Relaxed structures: Mo2S3Te

One point defect at a time was put into Mo2S3Te: Mo vacancy (next to 3 S and 3 Te); S-on-Mo antisite (next to 3 S and 3 Te); Cu interstitial. The perfect cell has 24 atoms. Its lattice was held, and the atoms relaxed.

A neutral Mo vacancy (next to 3 S and 3 Te) in Mo2S3Te (P3m1), 24-atom cell, spin-polarized, relaxed in PBE+D3(BJ) (GPAW):
{"group": "P3m1", "cell": {"a": 6.458, "c": 12.445}, "sites": [["Mo", "1b", "1/3", "2/3", 0.7404], ["Mo", "3d", 0.3335, 0.1668, 0.7417], ["Mo", "3d", 0.5047, 0.0094, 0.2784], ["S", "1a", 0, 0, 0.6182], ["S", "1a", 0, 0, 0.8651], ["S", "1b", "1/3", "2/3", 0.3933], ["S", "3d", 0.0014, 0.5007, 0.8652], ["S", "3d", 0.313, 0.1565, 0.3843], ["S", "3d", 0.5008, 0.0015, 0.6173], ["Te", "1b", "1/3", "2/3", 0.1227], ["Te", "3d", 0.3278, 0.1639, 0.1104]]}

A neutral S-on-Mo antisite (next to 3 S and 3 Te) in Mo2S3Te (P3m1), 24-atom cell, relaxed in PBE+D3(BJ) (GPAW):
{"group": "P3m1", "cell": {"a": 6.458, "c": 12.445}, "sites": [["Mo", "1b", "1/3", "2/3", 0.7415], ["Mo", "3d", 0.0014, 0.5007, 0.2648], ["Mo", "3d", 0.3338, 0.1669, 0.7414], ["S", "1a", 0, 0, 0.3247], ["S", "1a", 0, 0, 0.6177], ["S", "1a", 0, 0, 0.8644], ["S", "1b", "1/3", "2/3", 0.3839], ["S", "3d", 0.0003, 0.5002, 0.6178], ["S", "3d", 0.3511, 0.1755, 0.3925], ["S", "3d", 0.5, 0, 0.8653], ["Te", "1b", "1/3", "2/3", 0.1098], ["Te", "3d", 0.3328, 0.1664, 0.1042]]}

A neutral Cu interstitial in Mo2S3Te (P3m1), 24-atom cell, spin-polarized, relaxed in PBE+D3(BJ) (GPAW):
{"group": "P3m1", "cell": {"a": 6.458, "c": 12.445}, "sites": [["Cu", "1c", "2/3", "1/3", 0.5482], ["Mo", "1b", "1/3", "2/3", 0.2692], ["Mo", "1c", "2/3", "1/3", 0.7604], ["Mo", "3d", 0.1709, 0.3418, 0.7612], ["Mo", "3d", 0.3248, 0.1624, 0.2678], ["S", "1b", "1/3", "2/3", 0.6347], ["S", "1b", "1/3", "2/3", 0.8863], ["S", "1c", "2/3", "1/3", 0.3787], ["S", "3d", 0.1665, 0.333, 0.3911], ["S", "3d", 0.3176, 0.1588, 0.6368], ["S", "3d", 0.3346, 0.1673, 0.8833], ["Te", "1c", "2/3", "1/3", 0.1139], ["Te", "3d", 0.1672, 0.3344, 0.1106]]}
